Relaxed structures: Cr2Al

In Cr2Al, one Al atom in 9 was replaced by Sc, Zr or Hf. All runs used one cell of 27 atoms, in which the atoms and the lattice relaxed.

Cr2Al (I4/mmm), relaxed in PBEsol+SOC (our DFT code):
{"group": "I4/mmm", "cell": {"a": 2.923, "c": 8.569}, "sites": [["Al", "2a", 0, 0, 0], ["Cr", "4e", 0, 0, 0.3153]]}

Sc substituting for Al in Cr2Al (I4/mmm), 1 in 9, relaxed in r2SCAN (our DFT code):
{"group": "I4/mmm", "cell": {"a": 8.824, "c": 8.742}, "sites": [["Al", "8h", 0.1692, 0.1692, 0.5], ["Al", "8i", 0, 0.3325, 0], ["Cr", "4e", 0, 0, 0.3266], ["Cr", "16m", 0.1677, 0.1677, 0.1903], ["Cr", "16n", 0, 0.3339, 0.3157], ["Sc", "2a", 0, 0, 0]]}

Sc substituting for Al in Cr2Al (I4/mmm), 1 in 9, relaxed in PBEsol (Quantum ESPRESSO):
{"group": "I4/mmm", "cell": {"a": 8.791, "c": 8.68}, "sites": [["Al", "8h", 0.1693, 0.1693, 0.5], ["Al", "8i", 0, 0.3321, 0], ["Cr", "4e", 0, 0, 0.3272], ["Cr", "16m", 0.1674, 0.1674, 0.1902], ["Cr", "16n", 0, 0.334, 0.3159], ["Sc", "2a", 0, 0, 0]]}

Sc substituting for Al in Cr2Al (I4/mmm), 1 in 9, relaxed in PBEsol+SOC (our DFT code):
{"group": "I4/mmm", "cell": {"a": 8.793, "c": 8.684}, "sites": [["Al", "8h", 0.1693, 0.1693, 0.5], ["Al", "8i", 0, 0.3321, 0], ["Cr", "4e", 0, 0, 0.3272], ["Cr", "16m", 0.1674, 0.1674, 0.1903], ["Cr", "16n", 0, 0.334, 0.3159], ["Sc", "2a", 0, 0, 0]]}

Sc substituting for Al in Cr2Al (I4/mmm), 1 in 9, relaxed in HSE06 (our DFT code):
{"group": "I4/mmm", "cell": {"a": 8.744, "c": 8.806}, "sites": [["Al", "8h", 0.1681, 0.1681, 0.5], ["Al", "8i", 0, 0.3329, 0], ["Cr", "4e", 0, 0, 0.3228], ["Cr", "16m", 0.1676, 0.1676, 0.1908], ["Cr", "16n", 0, 0.334, 0.3139], ["Sc", "2a", 0, 0, 0]]}

Sc substituting for Al in Cr2Al (I4/mmm), 1 in 9, relaxed in HSEsol (our DFT code):
{"group": "I4/mmm", "cell": {"a": 8.68, "c": 8.737}, "sites": [["Al", "8h", 0.1682, 0.1682, 0.5], ["Al", "8i", 0, 0.3329, 0], ["Cr", "4e", 0, 0, 0.3229], ["Cr", "16m", 0.1675, 0.1675, 0.1909], ["Cr", "16n", 0, 0.334, 0.3139], ["Sc", "2a", 0, 0, 0]]}

Zr substituting for Al in Cr2Al (I4/mmm), 1 in 9, relaxed in r2SCAN (our DFT code):
{"group": "I4/mmm", "cell": {"a": 8.828, "c": 8.771}, "sites": [["Al", "8h", 0.1703, 0.1703, 0.5], ["Al", "8i", 0, 0.3334, 0], ["Cr", "4e", 0, 0, 0.3309], ["Cr", "16m", 0.1667, 0.1667, 0.1902], ["Cr", "16n", 0, 0.3341, 0.3159], ["Zr", "2a", 0, 0, 0]]}

Zr substituting for Al in Cr2Al (I4/mmm), 1 in 9, relaxed in PBEsol (Quantum ESPRESSO):
{"group": "I4/mmm", "cell": {"a": 8.792, "c": 8.712}, "sites": [["Al", "8h", 0.1704, 0.1704, 0.5], ["Al", "8i", 0, 0.3331, 0], ["Cr", "4e", 0, 0, 0.3317], ["Cr", "16m", 0.1665, 0.1665, 0.1901], ["Cr", "16n", 0, 0.3342, 0.3162], ["Zr", "2a", 0, 0, 0]]}

Zr substituting for Al in Cr2Al (I4/mmm), 1 in 9, relaxed in PBEsol+SOC (our DFT code):
{"group": "I4/mmm", "cell": {"a": 8.795, "c": 8.715}, "sites": [["Al", "8h", 0.1704, 0.1704, 0.5], ["Al", "8i", 0, 0.3331, 0], ["Cr", "4e", 0, 0, 0.3316], ["Cr", "16m", 0.1665, 0.1665, 0.1902], ["Cr", "16n", 0, 0.3342, 0.3161], ["Zr", "2a", 0, 0, 0]]}

Zr substituting for Al in Cr2Al (I4/mmm), 1 in 9, relaxed in HSE06 (our DFT code):
{"group": "I4/mmm", "cell": {"a": 8.753, "c": 8.821}, "sites": [["Al", "8h", 0.169, 0.169, 0.5], ["Al", "8i", 0, 0.3335, 0], ["Cr", "4e", 0, 0, 0.3261], ["Cr", "16m", 0.1664, 0.1664, 0.1906], ["Cr", "16n", 0, 0.3341, 0.3142], ["Zr", "2a", 0, 0, 0]]}

Zr substituting for Al in Cr2Al (I4/mmm), 1 in 9, relaxed in HSEsol (our DFT code):
{"group": "I4/mmm", "cell": {"a": 8.688, "c": 8.754}, "sites": [["Al", "8h", 0.1691, 0.1691, 0.5], ["Al", "8i", 0, 0.3338, 0], ["Cr", "4e", 0, 0, 0.3263], ["Cr", "16m", 0.1664, 0.1664, 0.1906], ["Cr", "16n", 0, 0.3341, 0.3141], ["Zr", "2a", 0, 0, 0]]}

Hf substituting for Al in Cr2Al (I4/mmm), 1 in 9, relaxed in r2SCAN (our DFT code):
{"group": "I4/mmm", "cell": {"a": 8.821, "c": 8.76}, "sites": [["Al", "8h", 0.1698, 0.1698, 0.5], ["Al", "8i", 0, 0.3326, 0], ["Cr", "4e", 0, 0, 0.3288], ["Cr", "16m", 0.1667, 0.1667, 0.1895], ["Cr", "16n", 0, 0.3343, 0.3159], ["Hf", "2a", 0, 0, 0]]}

Hf substituting for Al in Cr2Al (I4/mmm), 1 in 9, relaxed in PBEsol (Quantum ESPRESSO):
{"group": "I4/mmm", "cell": {"a": 8.788, "c": 8.7}, "sites": [["Al", "8h", 0.1699, 0.1699, 0.5], ["Al", "8i", 0, 0.3325, 0], ["Cr", "4e", 0, 0, 0.3297], ["Cr", "16m", 0.1665, 0.1665, 0.1895], ["Cr", "16n", 0, 0.3343, 0.3162], ["Hf", "2a", 0, 0, 0]]}

Hf substituting for Al in Cr2Al (I4/mmm), 1 in 9, relaxed in PBEsol+SOC (our DFT code):
{"group": "I4/mmm", "cell": {"a": 8.789, "c": 8.704}, "sites": [["Al", "8h", 0.1699, 0.1699, 0.5], ["Al", "8i", 0, 0.3324, 0], ["Cr", "4e", 0, 0, 0.3296], ["Cr", "16m", 0.1665, 0.1665, 0.1895], ["Cr", "16n", 0, 0.3343, 0.3161], ["Hf", "2a", 0, 0, 0]]}

Hf substituting for Al in Cr2Al (I4/mmm), 1 in 9, relaxed in HSE06 (our DFT code):
{"group": "I4/mmm", "cell": {"a": 8.751, "c": 8.807}, "sites": [["Al", "8h", 0.1687, 0.1687, 0.5], ["Al", "8i", 0, 0.3329, 0], ["Cr", "4e", 0, 0, 0.3247], ["Cr", "16m", 0.1665, 0.1665, 0.19], ["Cr", "16n", 0, 0.3343, 0.3143], ["Hf", "2a", 0, 0, 0]]}

Hf substituting for Al in Cr2Al (I4/mmm), 1 in 9, relaxed in HSEsol (our DFT code):
{"group": "I4/mmm", "cell": {"a": 8.684, "c": 8.743}, "sites": [["Al", "8h", 0.1688, 0.1688, 0.5], ["Al", "8i", 0, 0.3331, 0], ["Cr", "4e", 0, 0, 0.3249], ["Cr", "16m", 0.1664, 0.1664, 0.1901], ["Cr", "16n", 0, 0.3343, 0.3142], ["Hf", "2a", 0, 0, 0]]}
